Computed properties of PdNb2O3S3 (Cm)

The starting structure is that of Ta2PdS6 (C2/m), with half of the S replaced by O and Ta replaced by Nb in one ordered arrangement.

Method
PBE+D3(BJ): plane-wave DFT (VASP), gave the structure

Computing times, on virtual CPUs of a shared server
Method | k-points | One run
PBE+D3(BJ) (VASP) | 11×11×11 | 3.4 min on 12 CPUs
r2SCAN (VASP) | 11×11×11 | 4.2 min on 12 CPUs
One run is the wall time to compute the 9-atom cell from scratch, at fixed geometry with those k-points, plus any analysis of its bands, orbitals and charges, which differs between methods.

The density of states is a broadened average over interpolated bands, and can be 20% or more from the value at the Fermi level itself. The formation energy's elemental references include the S8 molecule.

Structure
Monoclinic, Cm (No. 8), with a = 11.180 Å, b = 3.052 Å, c = 9.234 Å, β = 116.1°
O 2a (0.8233, 0, 0.505), 2a (0.9990, 0, 0.203), 2a (0.0109, 0, 0.771)
S 2a (0.1183, 0, 0.519), 2a (0.7895, 0, 0.826), 2a (0.2412, 0, 0.192)
Nb 2a (0.6302, 0, 0.312), 2a (0.3726, 0, 0.678)
Pd 2a (0.0151, 0, 0.995)

Properties
Method | Formation energy (eV/atom) | Volume per atom (Å³) | Density of states at E_F (states/eV per atom)
PBE+D3(BJ) | −1.391 | 15.71 | 0.13

It has no band gap in PBE+D3(BJ).